CrWCl4F2 (P-1)

This crystal was derived from CrMoF6 (P-1) by replacing Mo by W, then replacing 66.7% of the F by Cl in an ordered pattern.

We optimised the atoms and lattice with plane-wave PBEsol in our DFT code, keeping the symmetry. We then ran MVS (VASP) and r2SCAN (VASP) on the result.

Computing times, on virtual CPUs of a shared AMD EPYC server
Method | k-points | One run
PBEsol (our DFT code) | 9×9×9 | 2.1 min on 4 CPUs
MVS (VASP) | 9×9×9 | not given
r2SCAN (VASP) | 9×9×9 | not given
HISS (our DFT code) | 5×5×5 | 2.5 min on 4 CPUs
HSE06 (our DFT code) | 9×9×9 | 4.6 min on 16 CPUs
One run is the wall time to compute the 8-atom cell from scratch, at fixed geometry with those k-points, plus any analysis of its bands, orbitals and charges, which differs between methods.

PBEsol often misses the gap of magnetic compounds like this one. MVS is the meta-GGA “made very simple”, a forerunner of SCAN. The density of states is a broadened average over interpolated bands, and can be 20% or more from the value at the Fermi level itself. Bulk CrWCl4F2 was computed with parallel spins. At its relaxed geometry under PBEsol, one antiparallel start ends about 35 meV per magnetic atom higher, and no other order was tried.

data_CrWCl4F2
_symmetry_space_group_name_H-M 'P-1'
_symmetry_Int_Tables_number 2
_cell_length_a 5.772
_cell_length_b 5.813
_cell_length_c 6.056
_cell_angle_alpha 98.68
_cell_angle_beta 113.94
_cell_angle_gamma 114.39
loop_
_atom_site_label
_atom_site_fract_x
_atom_site_fract_y
_atom_site_fract_z
F1 0.0556 0.3098 0.2428
Cl1 0.5061 0.1269 0.2821
Cl2 0.1568 0.2809 0.7738
Cr1 0 0 0
W1 0 0.5 0.5

Method | Formation energy (eV/atom) | Spin moment per atom (μB) | Volume per atom (Å³) | Density of states within 0.4 eV of E_F (states/eV per atom)
PBEsol | −1.287 | 0.22 | 19.53 | 0.62
MVS | n/a | 0.16 | n/a | 0.49
r2SCAN | n/a | 0.19 | n/a | 0.41

It has no band gap in PBEsol, and the states at the Fermi level are mainly W d and Cr d. The machine-learned potential MACE-MPA-0 has no result, as it relaxes the crystal to another structure.

Its PBEsol energy of mixing from CrWF6 and CrWCl6 in the R-3 structure is +21 meV/atom.